Relaxed structures: Y4ScS5

One point defect at a time was put into Y4ScS5: S vacancy (next to 1 Sc and 5 Y); S vacancy (next to 6 Y). The perfect cell has 50 atoms. Its lattice was held, and the atoms relaxed.

Y4ScS5 (I4/mmm), relaxed in r2SCAN:
{"group": "I4/mmm", "cell": {"a": 3.873, "c": 27.31}, "sites": [["S", "2b", 0, 0, 0.5], ["S", "4e", 0, 0, 0.0967], ["S", "4e", 0, 0, 0.3], ["Sc", "2a", 0, 0, 0], ["Y", "4e", 0, 0, 0.1987], ["Y", "4e", 0, 0, 0.401]]}

Y4ScS5 (I4/mmm), relaxed in PBEsol:
{"group": "I4/mmm", "cell": {"a": 3.827, "c": 26.981}, "sites": [["S", "2b", 0, 0, 0.5], ["S", "4e", 0, 0, 0.0966], ["S", "4e", 0, 0, 0.2998], ["Sc", "2a", 0, 0, 0], ["Y", "4e", 0, 0, 0.1985], ["Y", "4e", 0, 0, 0.4008]]}

A neutral S vacancy (next to 1 Sc and 5 Y) in Y4ScS5 (I4/mmm), 50-atom cell, relaxed in r2SCAN:
{"group": "I4", "cell": {"a": 8.661, "c": 27.31}, "sites": [["S", "2a", 0, 0, 0.1031], ["S", "2a", 0, 0, 0.4998], ["S", "2a", 0, 0, 0.7], ["S", "2a", 0, 0, 0.9002], ["S", "8c", 0.0974, 0.3014, 0.7965], ["S", "8c", 0.1004, 0.2999, 0.0003], ["S", "8c", 0.1004, 0.2999, 0.6031], ["S", "8c", 0.102, 0.3003, 0.4], ["S", "8c", 0.1028, 0.2982, 0.2004], ["Sc", "2a", 0, 0, 0.1975], ["Sc", "8c", 0.0988, 0.3072, 0.7002], ["Y", "2a", 0, 0, 0.0016], ["Y", "2a", 0, 0, 0.3995], ["Y", "2a", 0, 0, 0.6009], ["Y", "2a", 0, 0, 0.799], ["Y", "8c", 0.0993, 0.3, 0.5006], ["Y", "8c", 0.0994, 0.3003, 0.102], ["Y", "8c", 0.1, 0.2973, 0.2992], ["Y", "8c", 0.1008, 0.3032, 0.8982]]}

A neutral S vacancy (next to 1 Sc and 5 Y) in Y4ScS5 (I4/mmm), 50-atom cell, relaxed in PBEsol:
{"group": "I4", "cell": {"a": 8.557, "c": 26.981}, "sites": [["S", "2a", 0, 0, 0.1], ["S", "2a", 0, 0, 0.3], ["S", "2a", 0, 0, 0.5004], ["S", "2a", 0, 0, 0.7029], ["S", "8c", 0.0985, 0.3015, 0.3966], ["S", "8c", 0.1003, 0.3001, 0.6001], ["S", "8c", 0.1004, 0.3, 0.2032], ["S", "8c", 0.1016, 0.2995, 0], ["S", "8c", 0.1025, 0.2976, 0.8004], ["Sc", "2a", 0, 0, 0.7968], ["Sc", "8c", 0.0982, 0.3063, 0.3003], ["Y", "2a", 0, 0, 0.0006], ["Y", "2a", 0, 0, 0.2007], ["Y", "2a", 0, 0, 0.3992], ["Y", "2a", 0, 0, 0.6017], ["Y", "8c", 0.0994, 0.2999, 0.1008], ["Y", "8c", 0.0995, 0.3001, 0.7017], ["Y", "8c", 0.1001, 0.3026, 0.4982], ["Y", "8c", 0.1014, 0.3003, 0.8992]]}

A neutral S vacancy (next to 6 Y) in Y4ScS5 (I4/mmm), 50-atom cell, relaxed in r2SCAN:
{"group": "I4", "cell": {"a": 8.661, "c": 27.31}, "sites": [["S", "2a", 0, 0, 0.1035], ["S", "2a", 0, 0, 0.2974], ["S", "2a", 0, 0, 0.6993], ["S", "2a", 0, 0, 0.8998], ["S", "8c", 0.0974, 0.3011, 0.0001], ["S", "8c", 0.1004, 0.2999, 0.7963], ["S", "8c", 0.1005, 0.2997, 0.2003], ["S", "8c", 0.1016, 0.2996, 0.4003], ["S", "8c", 0.1018, 0.3005, 0.6032], ["Sc", "2a", 0, 0, 0.2004], ["Sc", "8c", 0.0972, 0.2988, 0.6987], ["Y", "2a", 0, 0, 0.0012], ["Y", "2a", 0, 0, 0.3985], ["Y", "2a", 0, 0, 0.6009], ["Y", "2a", 0, 0, 0.7987], ["Y", "8c", 0.0992, 0.2999, 0.3], ["Y", "8c", 0.0998, 0.3025, 0.8991], ["Y", "8c", 0.1001, 0.2976, 0.5014], ["Y", "8c", 0.1008, 0.303, 0.1008]]}

A neutral S vacancy (next to 6 Y) in Y4ScS5 (I4/mmm), 50-atom cell, relaxed in PBEsol:
{"group": "I4", "cell": {"a": 8.557, "c": 26.981}, "sites": [["S", "2a", 0, 0, 0.2995], ["S", "2a", 0, 0, 0.5], ["S", "2a", 0, 0, 0.7037], ["S", "2a", 0, 0, 0.8972], ["S", "8c", 0.0988, 0.3014, 0.5999], ["S", "8c", 0.1004, 0.3, 0.3963], ["S", "8c", 0.1006, 0.2999, 0.8003], ["S", "8c", 0.1012, 0.2991, 0.0005], ["S", "8c", 0.1015, 0.2998, 0.203], ["Sc", "2a", 0, 0, 0.8005], ["Sc", "8c", 0.0978, 0.2992, 0.2988], ["Y", "2a", 0, 0, 0.2015], ["Y", "2a", 0, 0, 0.3988], ["Y", "2a", 0, 0, 0.6014], ["Y", "2a", 0, 0, 0.9977], ["Y", "8c", 0.0994, 0.2999, 0.9001], ["Y", "8c", 0.0995, 0.3021, 0.4989], ["Y", "8c", 0.1002, 0.3025, 0.7007], ["Y", "8c", 0.1016, 0.3009, 0.1014]]}
